Relaxed structures: SrCu2O3

A uniaxial stress strained SrCu2O3 along [001]. Positive strain is tensile. The atoms and the rest of the lattice relaxed, so that the only stress is the imposed one.

SrCu2O3 (Pmmn), relaxed in BLYP (SIESTA):
{"group": "Pmmn", "origin": 2, "cell": {"a": 4.06, "b": 11.702, "c": 3.652}, "sites": [["Cu", "4e", 0.25, 0.5844, 0.5012], ["O", "2b", 0.25, 0.75, 0.5034], ["O", "4e", 0.25, 0.0808, 0.4991], ["Sr", "2a", 0.25, 0.25, 0.9984]]}

SrCu2O3 (Pmmn), -1% uniaxial strain along [001], relaxed in PBEsol (VASP):
{"group": "Pmmn", "origin": 2, "cell": {"a": 3.924, "b": 11.449, "c": 3.465}, "sites": [["Cu", "4e", 0.25, 0.5849, 0.5006], ["O", "2b", 0.25, 0.75, 0.5012], ["O", "4e", 0.25, 0.0796, 0.4996], ["Sr", "2a", 0.25, 0.25, 0.9993]]}

SrCu2O3 (Pmmn), -1% uniaxial strain along [001], relaxed in BLYP (SIESTA):
{"group": "Pmmn", "origin": 2, "cell": {"a": 4.061, "b": 11.716, "c": 3.615}, "sites": [["Cu", "4e", 0.25, 0.5844, 0.5005], ["O", "2b", 0.25, 0.75, 0.5019], ["O", "4e", 0.25, 0.0806, 0.4998], ["Sr", "2a", 0.25, 0.25, 0.9993]]}

SrCu2O3 (Pmmn), -2% uniaxial strain along [001], relaxed in PBEsol (VASP):
{"group": "Pmmn", "origin": 2, "cell": {"a": 3.925, "b": 11.463, "c": 3.43}, "sites": [["Cu", "4e", 0.25, 0.5849, 0.5005], ["O", "2b", 0.25, 0.75, 0.501], ["O", "4e", 0.25, 0.0794, 0.4997], ["Sr", "2a", 0.25, 0.25, 0.9994]]}

SrCu2O3 (Pmmn), -2% uniaxial strain along [001], relaxed in BLYP (SIESTA):
{"group": "Pmmn", "origin": 2, "cell": {"a": 4.062, "b": 11.732, "c": 3.578}, "sites": [["Cu", "4e", 0.25, 0.5843, 0.5003], ["O", "2b", 0.25, 0.75, 0.5009], ["O", "4e", 0.25, 0.0804, 0.4998], ["Sr", "2a", 0.25, 0.25, 0.9996]]}

SrCu2O3 (Pmmn), -3% uniaxial strain along [001], relaxed in PBEsol (VASP):
{"group": "Pmmn", "origin": 2, "cell": {"a": 3.928, "b": 11.479, "c": 3.395}, "sites": [["Cu", "4e", 0.25, 0.5849, 0.5002], ["O", "2b", 0.25, 0.75, 0.5005], ["O", "4e", 0.25, 0.0792, 0.4999], ["Sr", "2a", 0.25, 0.25, 0.9997]]}

SrCu2O3 (Pmmn), -3% uniaxial strain along [001], relaxed in BLYP (SIESTA):
{"group": "Pmmn", "origin": 2, "cell": {"a": 4.063, "b": 11.747, "c": 3.542}, "sites": [["Cu", "4e", 0.25, 0.5843, 0.5001], ["O", "2b", 0.25, 0.75, 0.5003], ["O", "4e", 0.25, 0.0802, 0.4999], ["Sr", "2a", 0.25, 0.25, 0.9998]]}

SrCu2O3 (Pmmn), -3% uniaxial strain along [001], other dimensions held, relaxed in PBEsol (VASP):
{"group": "Pmmn", "origin": 2, "cell": {"a": 3.922, "b": 11.435, "c": 3.395}, "sites": [["Cu", "4e", 0.25, 0.5849, 0.5001], ["O", "2b", 0.25, 0.75, 0.5003], ["O", "4e", 0.25, 0.0794, 0.5], ["Sr", "2a", 0.25, 0.25, 0.9999]]}

SrCu2O3 (Pmmn), -3% uniaxial strain along [001], other dimensions held, relaxed in BLYP (SIESTA):
{"group": "Pmmn", "origin": 2, "cell": {"a": 4.06, "b": 11.702, "c": 3.542}, "sites": [["Cu", "4e", 0.25, 0.5843, 0.5006], ["O", "2b", 0.25, 0.75, 0.5018], ["O", "4e", 0.25, 0.0805, 0.4997], ["Sr", "2a", 0.25, 0.25, 0.9991]]}
